Crystal record: GaB2AsSb2 (Imm2)

GaB2AsSb2 was derived from GaAl2AsSb2 (Imm2; itself made from AlSb by substitution) by replacing Al by B.

How was it computed?
VASP relaxed the cell in PBEsol, with PBE PAW potentials (B, Ga_d, As, Sb), a 520 eV cutoff, Gaussian smearing of 0.02 eV. That geometry also served for the hybrid HSE06@PBE (GPAW). A copy was also relaxed with the machine-learned potential PET-OMat-S.

Computing times, on virtual CPUs of a shared server
Method | k-points | One run
PBEsol (VASP) | 6×6×6 | not given
TPSS (VASP) | 6×6×6 | not given
HSE06@PBE (GPAW) | 3×3×3 | 86 s on 2 CPUs
PET-OMat-S | n/a | under 1 s on 1 CPU
One run is the wall time to compute the 6-atom cell from scratch, at fixed geometry with those k-points, plus any analysis of its bands, orbitals and charges, which differs between methods.

The HSE06@PBE k-mesh misses a band edge, which was reached by a step of 0.11 eV along the PBEsol bands.

What does the calculation predict?
Property | Method and value
Band gap (eV) | PBEsol gives 0.30, HSE06@PBE gives 0.95
Formation energy (eV/atom) | PBEsol gives 0.180, PET-OMat-S gives 0.183
Volume per atom (Å³) | PBEsol gives 19.35, PET-OMat-S gives 20.00
Bulk modulus (GPa) | PET-OMat-S gives 82

In PBEsol the gap is indirect.

What is known of its stability?
At 0 K, PBEsol finds no imaginary vibration at the zone centre. In PBEsol it is unstable against its elements.

Where are the atoms?
The crystal is orthorhombic (Imm2). Its primitive cell in JSON:
{"lattice_angstrom": [[-3.7883, 0.0, 0.0], [0.0, 0.0, -5.4327], [1.8942, -5.6415, -2.7164]], "species": ["B", "B", "Ga", "As", "Sb", "Sb"], "fractional": [[0.3389, 0.6486, 0.6779], [0.6611, 0.3265, 0.3221], [0.0, 0.0251, 0.0], [0.5, 0.2998, 0.0], [0.8193, 0.9057, 0.6386], [0.1807, 0.5443, 0.3614]]}